Computed properties of SrAl6HfO12 (C2)

The starting structure is that of LaAl3O6 (C2/c), with La replaced by equal parts of Sr and Hf in one ordered arrangement.

How was it computed?
PBE: plane-wave DFT (VASP), gave the structure
HSE06@PBE: hybrid DFT (GPAW), at the PBE geometry
SevenNet-l3i5+D3(BJ): machine-learned potential, relaxed for itself

Computing times, on virtual CPUs of a shared server
Method | k-points | One run
PBE (VASP) | 4×4×4 | not given
HSE06@PBE (GPAW) | 2×2×2 | 2.1 min on 4 CPUs
SevenNet-l3i5+D3(BJ) | n/a | 1.4 s on 1 CPU
One run is the wall time to compute the 20-atom cell from scratch, at fixed geometry with those k-points, plus any analysis of its bands, orbitals and charges, which differs between methods.

Where are the atoms?
The crystal is monoclinic (C2). Its primitive cell in extended XYZ format, in Å:
20
Lattice="0.8682 -6.8513 0 6.9061 -0.0002 0 -1.8241 1.6076 5.3777" pbc="T T T"
O 2.654 -5.227 1.711
O 7.336 -5.201 0.561
O 5 -3.76 1.069
O -0.131 1.38 4.817
O 0.431 -3.268 3.667
O 3.551 -4.021 3.955
O 1.592 -0.756 4.308
O 4.651 -1.429 4.148
O 5.566 -5.624 2.957
O 1.515 -2.227 1.423
O -0.328 -0.429 2.42
O 3.948 -0.809 1.23
Al 2.13 -5.42 0
Al 2.667 -1.541 0.293
Al 4.086 -2.791 5.085
Al 0.928 -1.655 2.971
Al 4.192 -4.531 2.406
Al 4.793 -0.559 2.689
Sr 5.982 -1.049 0
Hf 0.764 -5.131 2.689

What does the calculation predict?
Method | Band gap (eV) | Formation energy (eV/atom) | Volume per atom (Å³) | Harmonic-mean electron mass (m_e)
PBE | 3.37 | −2.967 | 12.72 | 0.621
HSE06@PBE | 5.17 | n/a | n/a | n/a
SevenNet-l3i5+D3(BJ) | n/a | −3.010 | 11.93 | n/a

In PBE the gap is indirect; the valence edge is mainly O p; the conduction edge is mainly Hf d and O s.

What is known of its stability?
At 0 K, SevenNet-l3i5+D3(BJ) finds a vibration that is very soft or unstable.